Relaxed structures: NbVO4

Films of NbVO4 with (110) faces were cut to different thicknesses. Each has the bulk's composition, and bare surfaces. Indices refer to the conventional cell of the ordered crystal (I41md). On the tetragonal axes of the simpler crystal in which Nb and V aren't told apart, (110) is of the type {100}. The in-plane lattice was held at the bulk's, and all atoms relaxed.

The (110) surface of NbVO4 (I41md), 4.7 Å film, spin-polarized, relaxed in PBEsol:
12
Lattice="5.5324 0 0 -2.3997 4.9848 0 0 0 17.2687" pbc="T T F"
O 5.077 0.346 6.409
O 0.804 2.927 6.495
Nb 2.092 3.869 7.397
V 0.636 1.353 7.62
O 2.419 1.966 8.197
O -1.63 4.493 8.4
O 1.136 4.493 8.869
O -0.347 1.966 9.072
V 3.402 1.353 9.648
Nb -0.674 3.869 9.872
O 3.57 2.927 10.774
O 2.311 0.346 10.859

The (110) surface of NbVO4 (I41md), 7.0 Å film, spin-polarized, relaxed in PBEsol:
18
Lattice="5.5324 0 0 -2.3997 4.9848 0 0 0 19.6108" pbc="T T F"
O 5.097 0.315 6.488
O 1.099 2.766 6.47
V 0.847 1.233 7.542
Nb 2.227 3.816 7.519
O 2.515 1.913 8.338
O -1.439 4.381 8.272
O -0.275 1.835 8.844
O 1.196 4.496 8.91
V 3.635 1.382 9.805
Nb -0.52 3.574 9.805
O 1.966 0.535 10.701
O 3.338 3.041 10.767
O 4.599 0.603 11.273
O 0.605 3.096 11.339
Nb 0.906 1.169 12.092
V 2.31 3.79 12.068
O 2.039 2.237 13.123
O -1.951 4.683 13.141

The (110) surface of NbVO4 (I41md), 9.4 Å film, spin-polarized, relaxed in PBEsol:
24
Lattice="5.5324 0 0 -2.3997 4.9848 0 0 0 21.953" pbc="T T F"
O 5.068 0.339 6.439
O 0.971 2.828 6.459
Nb 2.15 3.851 7.46
V 0.728 1.297 7.572
O 2.429 1.978 8.279
O -1.545 4.443 8.318
O -0.37 1.97 8.856
O 1.115 4.543 8.862
V 3.491 1.345 9.761
Nb -0.567 3.716 9.846
O 1.913 0.543 10.683
O 3.413 3.057 10.756
O 4.613 0.565 11.197
O 0.713 3.035 11.27
Nb 0.633 1.224 12.107
V 2.291 3.837 12.192
O 2.315 2.05 13.091
O -1.57 4.462 13.097
O -0.345 1.95 13.634
O 1.229 4.471 13.674
V -0.472 3.79 14.381
Nb 3.35 1.359 14.493
O 2.171 0.335 15.494
O 3.868 2.832 15.514
